Computed properties of PbRu2HfO6 (P4/mmm)

PbRu2HfO6 was modelled from PbTi2SnO6 (P4/mmm; itself made from PbTiO3 by substitution) by replacing Ti by Ru, then replacing Sn by Hf.

How was it computed?
The DFT code relaxed the cell in PBEsol, with the DFT code's soft PAW datasets, plane waves to 420 eV, Gaussian smearing of 0.1 eV. A copy was also relaxed with the machine-learned potential MACE-MPA-0 and r2SCAN.

Computing times, on virtual CPUs of a shared Intel Xeon (Granite Rapids) server
Method | k-points | One run
PBEsol | 8×8×4 | 55 s on 1 CPU
r2SCAN | 8×8×4 | 43 s on 1 CPU
HSEsol | 5×5×2 | 2.6 min on 1 CPU
MACE-MPA-0 | n/a | under 1 s on 1 CPU
One run is the wall time to compute the 10-atom cell from scratch, at fixed geometry with those k-points, plus any analysis of its bands, orbitals and charges, which differs between methods.

A machine-learned potential finds that this structure, once disturbed, distorts and gains at least 343 meV per atom. The density of states is a broadened average over interpolated bands, and can be 20% or more from the value at the Fermi level itself.

What does the calculation predict?
Property | Method and value
Formation energy (eV/atom) | PBEsol gives −1.231, MACE-MPA-0 gives −1.275, r2SCAN gives −1.332
Volume per atom (Å³) | PBEsol gives 11.53, MACE-MPA-0 gives 12.15, r2SCAN gives 11.73
Density of states at E_F (states/eV per atom) | PBEsol gives 0.63, r2SCAN gives 0.61
Highest phonon at Γ (cm⁻¹) | PBEsol gives 721, MACE-MPA-0 gives 767

It has no band gap in PBEsol, and the states at the Fermi level are mainly Ru d and O p.

What is known of its stability?
At 0 K, PBEsol finds it unstable, with imaginary vibration at the zone centre (down to 256i cm⁻¹).

Where are the atoms?
data_PbRu2HfO6
_symmetry_space_group_name_H-M 'P4/mmm'
_symmetry_Int_Tables_number 123
_cell_length_a 3.809
_cell_length_b 3.809
_cell_length_c 7.943
_cell_angle_alpha 90
_cell_angle_beta 90
_cell_angle_gamma 90
loop_
_atom_site_label
_atom_site_fract_x
_atom_site_fract_y
_atom_site_fract_z
O1 0.5 0.5 0
O2 0 0.5 0.3177
O3 0.5 0.5 0.5
Ru1 0.5 0.5 0.2529
Hf1 0 0 0.5
Pb1 0 0 0